Crystal record: Ca2Li8As3P (Pm)

Ca2Li8As3P was derived from CaCu4P2 (R-3m) by replacing Cu by Li, then replacing 75% of the P by As in an ordered pattern.

PBEsol: plane-wave DFT (GPAW), gave the structure
HSE06: hybrid DFT (VASP), at the PBEsol geometry
PET-OMat-S: machine-learned potential, relaxed for itself

Computing times, on virtual CPUs of a shared Intel Xeon server
Method | k-points | One run
PBEsol (GPAW) | 6×4×3 | 1.7 min on 2 CPUs
r2SCAN (VASP) | 6×4×3 | not given
LMBJ (VASP) | 6×4×3 | not given
CAM-B3LYP (VASP) | 3×2×2 | not given
HSE06 (VASP) | 3×2×2 | not given
PET-OMat-S | n/a | under 1 s on 1 CPU
One run is the wall time to compute the 14-atom cell from scratch, at fixed geometry with those k-points, plus any analysis of its bands, orbitals and charges, which differs between methods.

The formation energy's elemental references include orthorhombic P.

The crystal is monoclinic (Pm). Its primitive cell in extended XYZ format, in Å:
14
Lattice="-2.1545 -3.7317 0 -6.4626 3.7312 0.0028 2.1567 -1.2452 -7.5849" pbc="T T T"
As -4.311 2.489 -1.871
As -2.151 -1.246 -1.847
As -0.003 0.001 -5.731
P -4.3 -0.005 -5.701
Ca -4.262 2.46 -7.569
Ca -2.198 -1.219 -7.567
Li -4.31 2.488 -4.481
Li -2.151 -1.246 -4.481
Li -0.024 0.014 -3.11
Li -4.284 -0.014 -3.14
Li 0.034 -2.507 -5.582
Li -2.181 1.259 -5.481
Li -6.464 1.244 -2.125
Li -2.153 1.243 -1.972

At 0 K, PET-OMat-S finds no imaginary vibration in a supercell of 28 atoms.

Band gap (eV): PBEsol gives 0.87, HSE06 gives 1.59
Formation energy (eV/atom): PBEsol gives −0.846, PET-OMat-S gives −0.857
Volume per atom (Å³): PBEsol gives 17.42, PET-OMat-S gives 17.71
Bulk modulus (GPa): PET-OMat-S gives 40

In PBEsol the gap is nearly direct in this ordered cell; the valence edge is mainly As p; the conduction edge is mainly Li p and Ca d. CAM-B3LYP typically makes a semiconductor's gap 2.5 eV too wide. The hybrid CAM-B3LYP in the program VASP disagrees on the band gap, giving 4.28 eV.